Crystal record: ZrCu2Al (P63/mmc)

This crystal was built from ZrCu2Sn (P63/mmc) by replacing Sn by Al.

How was it computed?
The geometry is from r2SCAN (our DFT code, 500 eV cutoff) under symmetry constraints. Values from PBEsol (our DFT code) follow a separate relaxation.

Computing times, on virtual CPUs of a shared AMD EPYC server
Method | k-points | One run
r2SCAN (our DFT code) | 10×10×4 | 38 s on 1 CPU
PBEsol (our DFT code) | 10×10×4 | 24 s on 1 CPU
MS0 (VASP) | 10×10×4 | not given
r2SCAN+SOC (our DFT code) | 10×10×4 | 2.2 min on 6 CPUs
HSE06 (our DFT code) | 8×8×3 | 33 s on 4 CPUs
One run is the wall time to compute the 8-atom cell from scratch, at fixed geometry with those k-points, plus any analysis of its bands, orbitals and charges, which differs between methods.

The resistivity is only the part that phonons cause in a perfect, ordered crystal, by the Boltzmann equation with harmonic phonons and no thermal expansion. In tests, half of 74 compounds measured 1.1 to 2 times r2SCAN's value, or 1.2 to 2.1 times PBEsol's, in part from their defects. A quarter measured more, carbides often several times as much, and a few about a third less than was computed. The mean over directions is the inverse of the mean conductivity, and is near a polycrystal's value.

Where are the atoms?
data_ZrCu2Al
_symmetry_space_group_name_H-M 'P63/mmc'
_symmetry_Int_Tables_number 194
_cell_length_a 4.198
_cell_length_b 4.198
_cell_length_c 8.001
_cell_angle_alpha 90
_cell_angle_beta 90
_cell_angle_gamma 120
loop_
_atom_site_label
_atom_site_fract_x
_atom_site_fract_y
_atom_site_fract_z
Cu1 0.6667 0.3333 0.0886
Zr1 0.3333 0.6667 0.25
Al1 0 0 0

What does the calculation predict?
Formation energy (eV/atom): r2SCAN gives −0.398, PBEsol gives −0.383
Volume per atom (Å³): r2SCAN gives 15.27, PBEsol gives 15.02
Resistivity from phonons at 300 K (mean over directions), in μΩ cm: r2SCAN gives 25.6, PBEsol gives 25.5
Bulk modulus (GPa): PBEsol gives 141

It has no band gap in r2SCAN. It has none in HSE06 either.

What has been measured?
A sample of this composition has been made, with a cell that fits Fm-3m (quoted by Guo et al., 2024).

What is known of its stability?
At 0 K, r2SCAN finds no imaginary vibration in a supercell of 256 atoms.